Relaxed structures: In2AlGa3P6

In In2AlGa3P6, every P atom was replaced by N, As or Sb. Each began in the structure of In2AlGa3P6, and the atoms and the lattice relaxed within its symmetry.

In2AlGa3P6 (P1), relaxed in SOGGA11 (VASP):
12
Lattice="3.4377 -5.9727 0.0034 3.4383 5.9731 0.0051 -2.268 0.0008 6.4728" pbc="T T T"
Ga 3.455 2.928 0.031
P 3.314 -0.967 2.362
P 3.53 2.826 2.412
P 0.061 1.13 2.546
Al 2.298 0.984 3.231
In 2.294 4.931 3.224
Ga 2.316 -2.925 3.26
P 2.405 -2.835 5.641
P 2.192 0.978 5.595
P -1.079 -1.129 5.771
In 1.167 -4.931 6.468
Ga 1.17 -0.983 6.457

In2AlGa3N6 (P1), relaxed in r2SCAN (our DFT code):
12
Lattice="2.8363 -4.9344 0.0109 2.8361 4.9344 0.0137 -1.8545 0.0015 5.3311" pbc="T T T"
Ga 2.832 -0.806 0.013
Ga 2.844 2.409 0.016
N 2.708 -0.763 1.979
N 2.906 2.283 1.992
N 0.109 0.959 2.121
Ga 1.914 -2.421 2.676
Al 1.9 0.817 2.678
In 1.911 4.077 2.664
N 2.001 -2.319 4.645
N 1.807 0.805 4.582
N -0.862 -0.956 4.776
In 0.979 -4.075 5.334

In2AlGa3N6 (P1), relaxed in PBEsol (our DFT code):
12
Lattice="2.832 -4.9266 0.0097 2.8358 4.9288 0.0087 -1.8588 -0.0012 5.3332" pbc="T T T"
Ga 2.833 -0.803 0.012
Ga 2.841 2.41 0.014
N 2.705 -0.765 1.974
N 2.904 2.283 1.988
N 0.102 0.954 2.117
Ga 1.909 -2.417 2.674
Al 1.895 0.815 2.677
In 1.908 4.072 2.661
N 1.991 -2.32 4.642
N 1.801 0.805 4.584
N -0.864 -0.957 4.776
In 0.971 -4.072 5.334

In2AlGa3N6 (P1), relaxed in SOGGA11 (VASP):
12
Lattice="2.8365 -4.942 0.0176 2.8362 4.9418 0.0135 -1.8484 -0.0021 5.326" pbc="T T T"
Ga 2.828 -0.801 0.025
Ga 2.846 2.41 0.023
N 2.702 -0.764 1.985
N 2.92 2.27 1.996
N 0.112 0.962 2.119
Ga 1.92 -2.425 2.687
Al 1.898 0.816 2.668
In 1.918 4.072 2.658
N 1.804 0.802 4.567
N 2.013 -2.313 4.653
N -0.856 -0.966 4.778
In 0.982 -4.077 5.324

In2AlGa3As6 (P1), relaxed in r2SCAN (our DFT code):
12
Lattice="3.5576 -6.1707 -0.0001 3.5571 6.1705 -0.0002 -2.3553 0 6.7065" pbc="T T T"
In 3.557 -5.11 0.001
Ga 3.558 -1.028 -0.001
Ga 3.566 3.039 0.004
As 3.46 -1.008 2.466
As 3.628 2.962 2.48
As 0.052 1.146 2.613
In 2.38 5.11 3.349
Ga 2.385 -3.036 3.352
Al 2.377 1.025 3.352
As 2.453 -2.965 5.83
As 2.283 1.008 5.819
As -1.126 -1.144 5.962

In2AlGa3As6 (P1), relaxed in PBEsol (our DFT code):
12
Lattice="3.5503 -6.1566 -0.0017 3.5499 6.1564 -0.0018 -2.3535 0 6.6946" pbc="T T T"
In 3.55 -5.098 -0.001
Ga 3.557 3.032 0.002
As 3.454 -1.009 2.458
As 3.62 2.96 2.472
As 0.047 1.141 2.607
Ga 2.377 -3.029 3.345
Al 2.373 1.022 3.345
In 2.373 5.098 3.342
As 2.445 -2.959 5.818
As 2.277 1.006 5.809
As -1.127 -1.139 5.95
Ga 1.199 -1.026 6.692

In2AlGa3As6 (P1), relaxed in SOGGA11 (VASP):
12
Lattice="3.564 -6.1868 0.0031 3.5635 6.1866 0.0025 -2.354 -0.0002 6.7155" pbc="T T T"
In 3.566 -5.11 0.015
As 3.457 -1.001 2.463
As 3.643 2.94 2.475
As 0.069 1.164 2.649
Ga 2.384 -3.031 3.354
Al 2.395 1.023 3.363
In 2.391 5.11 3.355
As 2.467 -2.949 5.831
As 2.285 1.006 5.817
As -1.126 -1.161 5.99
Ga 1.207 -1.025 6.714
Ga 1.207 3.031 6.712

In2AlGa3Sb6 (P1), relaxed in PBEsol (our DFT code):
12
Lattice="3.8266 -6.6335 -0.0034 3.8261 6.6332 -0.0031 -2.5392 0.0003 7.2193" pbc="T T T"
In 3.827 -5.5 -0.003
Ga 3.831 3.273 0.001
Sb 3.741 -1.097 2.651
Sb 3.896 3.214 2.667
Sb 0.037 1.219 2.796
Ga 2.559 -3.266 3.608
Al 2.559 1.101 3.608
In 2.557 5.5 3.604
Sb 2.624 -3.205 6.275
Sb 2.464 1.086 6.278
Sb -1.221 -1.215 6.403
Ga 1.291 -1.109 7.215

In2AlGa3Sb6 (P1), relaxed in SOGGA11 (VASP):
12
Lattice="3.8514 -6.6846 0 3.8508 6.6842 0.0003 -2.5492 0.0003 7.2585" pbc="T T T"
Ga 3.863 3.274 0.024
Sb 3.749 -1.091 2.659
Sb 3.944 3.213 2.698
Sb 0.045 1.258 2.818
Al 2.573 1.11 3.623
In 2.58 5.542 3.609
Ga 2.588 -3.27 3.653
Sb 2.665 -3.208 6.328
Sb 2.464 1.082 6.295
Sb -1.227 -1.253 6.445
In 1.299 -5.54 7.241
Ga 1.295 -1.116 7.254

In2AlGa3As6 (P1), held on the lattice of In2AlGa3P6, relaxed in r2SCAN (our DFT code):
12
Lattice="3.43 -5.9503 0.0001 3.4295 5.9501 0 -2.2705 0 6.4645" pbc="T T T"
Ga 3.432 -0.993 0
Ga 3.436 2.923 0.011
As 3.328 -0.969 2.371
As 3.505 2.849 2.393
As 0.051 1.116 2.523
Ga 2.297 -2.919 3.239
Al 2.296 0.989 3.235
In 2.293 4.929 3.216
As 2.372 -2.852 5.623
As 2.195 0.968 5.608
As -1.085 -1.114 5.746
In 1.16 -4.929 6.458

In2AlGa3As6 (P1), held on the lattice of In2AlGa3P6, relaxed in PBEsol (our DFT code):
12
Lattice="3.4193 -5.9305 -0.0014 3.4188 5.9302 -0.0014 -2.2661 0.0001 6.4461" pbc="T T T"
Ga 3.424 2.912 0.009
As 3.32 -0.967 2.361
As 3.493 2.844 2.383
As 0.046 1.113 2.515
Ga 2.286 -2.907 3.229
Al 2.289 0.985 3.225
In 2.284 4.913 3.207
As 2.363 -2.845 5.604
As 2.187 0.963 5.593
As -1.085 -1.109 5.73
In 1.155 -4.913 6.438
Ga 1.157 -0.991 6.444

In2AlGa3As6 (P1), held on the lattice of In2AlGa3P6, relaxed in SOGGA11 (VASP):
12
Lattice="3.4381 -5.9727 0.0036 3.4382 5.9728 0.0039 -2.269 0.0002 6.4739" pbc="T T T"
In 3.5 -4.943 0.004
Ga 3.501 2.913 0.044
As 3.255 -0.959 2.341
As 3.501 2.835 2.425
As 0.023 1.138 2.559
In 2.234 4.939 3.172
Ga 2.277 -2.91 3.281
Al 2.269 0.99 3.252
As 2.253 0.965 5.618
As 2.451 -2.837 5.659
As -1.062 -1.141 5.724
Ga 1.184 -0.989 6.446
